Relaxed structures: Cr2S3

In Cr2S3, every Cr atom was replaced by Al, Ga or In. Each began in the structure of Cr2S3, and the atoms and the lattice relaxed within its symmetry.

Cr2S3 (R-3), spin-polarized, relaxed in PBE:
{"group": "R-3", "cell": {"a": 5.919, "c": 16.66}, "sites": [["Cr", "3a", 0, 0, 0], ["Cr", "3b", 0, 0, 0.5], ["Cr", "6c", 0, 0, 0.3287], ["S", "18f", 0.0035, 0.6767, 0.5858]]}

Al2S3 (R-3), relaxed in PBE:
{"group": "R-3", "cell": {"a": 6.037, "c": 17.141}, "sites": [["Al", "3a", 0, 0, 0], ["Al", "3b", 0, 0, 0.5], ["Al", "6c", 0, 0, 0.3208], ["S", "18f", 0.0109, 0.3216, 0.5885]]}

Ga2S3 (R-3), relaxed in PBE:
{"group": "R-3", "cell": {"a": 6.176, "c": 17.625}, "sites": [["Ga", "3a", 0, 0, 0], ["Ga", "3b", 0, 0, 0.5], ["Ga", "6c", 0, 0, 0.3191], ["S", "18f", 0.0123, 0.6918, 0.5893]]}

In2S3 (R-3), relaxed in PBE:
{"group": "R-3", "cell": {"a": 6.625, "c": 18.856}, "sites": [["In", "3a", 0, 0, 0], ["In", "3b", 0, 0, 0.5], ["In", "6c", 0, 0, 0.3159], ["S", "18f", 0.0144, 0.3184, 0.5898]]}

Al2S3 (R-3), held on the lattice of Cr2S3, relaxed in PBE:
{"group": "R-3", "cell": {"a": 5.919, "c": 16.66}, "sites": [["Al", "3a", 0, 0, 0], ["Al", "3b", 0, 0, 0.5], ["Al", "6c", 0, 0, 0.3212], ["S", "18f", 0.0069, 0.6561, 0.2528]]}

Al2S3 (R-3), held on the lattice of Cr2S3, relaxed in r2SCAN:
{"group": "R-3", "cell": {"a": 5.958, "c": 16.806}, "sites": [["Al", "3a", 0, 0, 0], ["Al", "3b", 0, 0, 0.5], ["Al", "6c", 0, 0, 0.3203], ["S", "18f", 0.0096, 0.6562, 0.254]]}
